Computed properties of AuInO2 (P3m1)

AuInO2 was built from AuAlO2 (P3m1; itself made from CdO by substitution) by replacing Al by In.

VASP relaxed the cell in PBE+D3(BJ), with PBE PAW potentials (O, In_d, Au), a 520 eV cutoff, Gaussian smearing of 0.1 eV. That geometry also served for r2SCAN+rVV10 (VASP).

Computing times, on virtual CPUs of a shared server
Method | k-points | One run
PBE+D3(BJ) (VASP) | 14×14×6 | 95 s on 1 CPU
r2SCAN+rVV10 (VASP) | 14×14×6 | 3.6 min on 2 CPUs
One run is the wall time to compute the 4-atom cell from scratch, at fixed geometry with those k-points, plus any analysis of its bands, orbitals and charges, which differs between methods.

The cell's proportions changed by 23% as it relaxed. A machine-learned potential finds that this structure, once disturbed, distorts and gains at least 545 meV per atom. The density of states is a broadened average over interpolated bands, and can be 20% or more from the value at the Fermi level itself. The Fermi velocity is from interpolated bands, which at times puts it 10 to 20% too low.

Formation energy (eV/atom): PBE+D3(BJ) gives −0.441
Volume per atom (Å³): PBE+D3(BJ) gives 16.48
Density of states at E_F (states/eV per atom): PBE+D3(BJ) gives 0.52, r2SCAN+rVV10 gives 0.45
Mean Fermi velocity (10⁵ m/s): PBE+D3(BJ) gives 1.1, r2SCAN+rVV10 gives 1.1

It has no band gap in PBE+D3(BJ), and the states at the Fermi level are mainly Au d and O p.

{"space_group": "P3m1 (No. 156)", "abc_angstrom": [3.47, 3.47, 6.319], "angles": [90, 90, 120], "sites": [["O", "1b", 0.3333, 0.6667, 0.8365], ["O", "1a", 0, 0, 0.3946], ["In", "1b", 0.3333, 0.6667, 0.5146], ["Au", "1a", 0, 0, 0.0241]]}